Relaxed structures: TaNb3P4

One point defect at a time was put into TaNb3P4: P vacancy (site 3 of 3); P-on-Ta antisite. The perfect cell has 32 atoms. Its lattice was held, and the atoms relaxed.

A neutral P vacancy (site 3 of 3) in TaNb3P4 (C2), 32-atom cell, relaxed in r2SCAN (VASP):
{"group": "C2", "cell": {"a": 10.554, "b": 11.418, "c": 9.431, "beta": 116.63}, "sites": [["Nb", "2a", 0, 0.2491, 0], ["Nb", "2b", 0, 0.2499, 0.5], ["Nb", "4c", 0.0001, 0.7495, 0.2513], ["Nb", "4c", 0.1252, 0.4994, 0.9374], ["Nb", "4c", 0.1253, 0.0001, 0.6875], ["Nb", "4c", 0.1259, 0.0005, 0.1888], ["Nb", "4c", 0.1262, 0.4999, 0.4383], ["P", "2b", 0, 0.8324, 0.5], ["P", "4c", 0.0012, 0.3324, 0.2496], ["P", "4c", 0.1226, 0.0799, 0.938], ["P", "4c", 0.1241, 0.5854, 0.1849], ["P", "4c", 0.1243, 0.5838, 0.6875], ["P", "4c", 0.1253, 0.0837, 0.4364], ["P", "4c", 0.2466, 0.832, 0.877], ["P", "4c", 0.2477, 0.833, 0.3708], ["Ta", "4c", 0.2455, 0.2491, 0.8729], ["Ta", "4c", 0.2494, 0.7506, 0.6244]]}

A neutral P vacancy (site 3 of 3) in TaNb3P4 (C2), 32-atom cell, relaxed in PBEsol (VASP):
{"group": "C2", "cell": {"a": 10.501, "b": 11.273, "c": 9.382, "beta": 116.64}, "sites": [["Nb", "2a", 0, 0.2495, 0], ["Nb", "2b", 0, 0.25, 0.5], ["Nb", "4c", 0, 0.7502, 0.7497], ["Nb", "4c", 0.1251, 0.4998, 0.9375], ["Nb", "4c", 0.1254, 0.0004, 0.6872], ["Nb", "4c", 0.1255, 0.0002, 0.188], ["Nb", "4c", 0.1258, 0.5002, 0.4383], ["P", "2b", 0, 0.8319, 0.5], ["P", "4c", 0.0005, 0.3322, 0.2496], ["P", "4c", 0.1229, 0.08, 0.9378], ["P", "4c", 0.124, 0.5847, 0.1855], ["P", "4c", 0.1246, 0.5835, 0.6881], ["P", "4c", 0.1249, 0.0828, 0.4361], ["P", "4c", 0.2475, 0.832, 0.8763], ["P", "4c", 0.2482, 0.8328, 0.3715], ["Ta", "4c", 0.2476, 0.2499, 0.8741], ["Ta", "4c", 0.2496, 0.7506, 0.6243]]}

A neutral P-on-Ta antisite in TaNb3P4 (C2), 32-atom cell, relaxed in r2SCAN (VASP):
32
Lattice="2.3615 -5.7091 4.7193 2.3615 5.7091 4.7193 -9.4308 0 -0.0077" pbc="T T T"
Nb -4.686 -0.046 2.38
Nb -0.012 -0.025 2.376
P -7.062 0.911 2.387
P -2.352 0.928 2.355
Nb -5.875 -2.886 3.525
P -3.513 -1.923 3.533
P 1.176 -1.93 3.515
Nb -3.532 2.815 3.536
Nb 1.207 2.83 3.534
P -5.903 3.819 3.514
P -1.2 3.768 3.53
Nb -1.174 -2.885 3.552
P -4.712 -4.971 4.714
P -2.318 -4.787 4.735
P 2.326 -4.787 4.7
Ta -2.344 -0.024 4.693
Ta 2.352 -0.024 4.742
P -4.712 0.913 4.714
P 0.004 0.938 4.717
Ta 0.004 5.669 4.717
Nb -3.548 -2.886 5.902
Nb 1.182 -2.885 5.883
P -5.91 -1.923 5.894
P -1.169 -1.93 5.92
Nb -5.891 2.815 5.891
Nb -1.199 2.83 5.901
P -3.521 3.819 5.913
P 1.207 3.768 5.905
Nb -4.737 -0.046 7.047
P -2.361 0.911 7.04
Nb 0.019 -0.025 7.059
P 2.36 0.928 7.079

A neutral P-on-Ta antisite in TaNb3P4 (C2), 32-atom cell, relaxed in PBEsol (VASP):
32
Lattice="2.35 -5.6367 4.6954 2.35 5.6367 4.6954 -9.3818 0 -0.0091" pbc="T T T"
P -2.337 0.914 2.342
Nb -4.658 -0.039 2.371
Nb -0.008 -0.024 2.362
P -7.017 0.891 2.372
Nb -5.849 -2.843 3.501
Nb -1.171 -2.849 3.536
P -3.5 -1.907 3.517
P 1.168 -1.912 3.5
Nb -3.509 2.786 3.517
Nb 1.206 2.801 3.518
P -1.185 3.712 3.508
P -5.854 3.799 3.512
P -4.686 -4.933 4.689
P -2.311 -4.739 4.717
P 2.32 -4.739 4.67
Ta -2.33 -0.022 4.671
Ta 2.339 -0.022 4.715
P -4.686 0.906 4.689
P 0.005 0.928 4.693
Ta 0.005 5.598 4.693
Nb -3.524 -2.843 5.876
Nb 1.18 -2.849 5.85
P -5.873 -1.907 5.86
P -1.159 -1.912 5.887
Nb -5.863 2.786 5.861
Nb -1.197 2.801 5.868
P 1.194 3.712 5.878
P -3.519 3.799 5.865
Nb -4.715 -0.039 7.006
Nb 0.017 -0.024 7.025
P -2.356 0.891 7.005
P 2.346 0.914 7.044
